Relaxed structures: SrMg4AgZn2

One point defect at a time was put into SrMg4AgZn2: Mg interstitial; Zn interstitial. The perfect cell has 32 atoms. Its lattice was held, and the atoms relaxed.

SrMg4AgZn2 (R-3m), relaxed in PBEsol:
{"group": "R-3m", "cell": {"a": 4.645, "c": 28.764}, "sites": [["Ag", "3b", 0, 0, 0.5], ["Mg", "6c", 0, 0, 0.1344], ["Mg", "6c", 0, 0, 0.4075], ["Sr", "3a", 0, 0, 0], ["Zn", "6c", 0, 0, 0.2447]]}

A neutral Mg interstitial in SrMg4AgZn2 (R-3m), 32-atom cell, relaxed in PBEsol:
33
Lattice="4.6448 8.0451 0 -4.6448 8.0451 0 4.6448 -2.6817 9.5879" pbc="T T T"
Mg 0.032 13.427 0.73
Mg -2.338 6.695 1.961
Mg 2.397 6.682 1.978
Mg 0.018 10.802 1.978
Mg 0.026 2.697 2.282
Zn 2.375 1.341 2.542
Zn 0.026 5.409 2.542
Zn 2.312 9.38 2.54
Zn 4.667 5.376 3.3
Mg 0.015 8.054 3.781
Mg 2.289 4.003 3.899
Mg 4.667 8.117 3.866
Mg 2.396 12.051 3.866
Ag -2.325 6.703 4.607
Ag 2.357 6.714 4.616
Ag 0.026 10.752 4.616
Ag 4.648 10.728 4.913
Mg 2.349 1.358 5.684
Mg 0.028 5.378 5.684
Mg 2.321 9.385 5.673
Mg 4.641 5.361 5.925
Zn 0.015 8.054 6.937
Zn 4.658 8.071 7.107
Zn 2.351 12.066 7.107
Mg 4.657 2.702 7.281
Mg 2.346 6.704 7.281
Mg 6.971 6.707 7.263
Zn 2.321 4.022 7.389
Mg 4.645 10.727 7.517
Sr 4.652 -2.321 9.461
Sr 2.639 1.166 9.461
Sr 6.692 1.182 9.458
Sr 4.688 5.388 9.522

A neutral Zn interstitial in SrMg4AgZn2 (R-3m), 32-atom cell, relaxed in PBEsol:
33
Lattice="4.6448 8.0451 0 -4.6448 8.0451 0 4.6448 -2.6817 9.5879" pbc="T T T"
Zn 0.018 13.419 0.838
Mg -2.43 6.642 1.968
Mg 2.466 6.642 1.97
Mg 0.018 10.882 1.97
Mg 0.018 2.692 2.419
Zn 0.018 5.425 2.427
Zn -2.26 9.371 2.427
Zn 2.296 9.371 2.427
Zn 4.663 5.374 3.265
Mg 0.019 8.056 3.737
Mg 2.266 3.99 3.9
Mg 4.663 8.141 3.901
Mg 2.415 12.035 3.901
Ag -2.329 6.7 4.628
Ag 2.366 6.7 4.63
Ag 0.018 10.766 4.63
Ag 4.663 10.737 5.163
Mg 2.388 1.324 5.668
Mg 0.018 5.429 5.668
Mg 2.293 9.369 5.668
Mg 4.663 5.374 5.898
Zn 2.285 4.001 6.949
Zn 0.019 8.056 6.968
Zn 4.663 8.119 6.951
Zn 2.395 12.046 6.951
Mg 4.663 2.72 7.316
Mg 2.364 6.701 7.316
Mg 6.962 6.701 7.314
Mg 4.663 10.737 7.796
Sr 4.662 -2.384 9.519
Sr 2.589 1.207 9.519
Sr 6.736 1.207 9.519
Sr 4.664 5.374 9.548

A neutral Zn interstitial in SrMg4AgZn2 (R-3m), 32-atom cell, relaxed in r2SCAN:
{"group": "R3m", "cell": {"a": 9.326, "c": 29.274}, "sites": [["Ag", "3a", 0, 0, 0.011], ["Ag", "9b", 0.0021, 0.5011, 0.9917], ["Mg", "3a", 0, 0, 0.1015], ["Mg", "3a", 0, 0, 0.3675], ["Mg", "3a", 0, 0, 0.6273], ["Mg", "3a", 0, 0, 0.9167], ["Mg", "9b", 0.0036, 0.5018, 0.0834], ["Mg", "9b", 0.0065, 0.5033, 0.361], ["Mg", "9b", 0.0098, 0.5049, 0.6336], ["Mg", "9b", 0.0186, 0.5093, 0.9009], ["Sr", "3a", 0, 0, 0.4957], ["Sr", "9b", 0.0355, 0.5178, 0.4951], ["Zn", "3a", 0, 0, 0.193], ["Zn", "3a", 0, 0, 0.2763], ["Zn", "3a", 0, 0, 0.7391], ["Zn", "9b", 0.0061, 0.503, 0.2496], ["Zn", "9b", 0.0075, 0.5038, 0.7377]]}
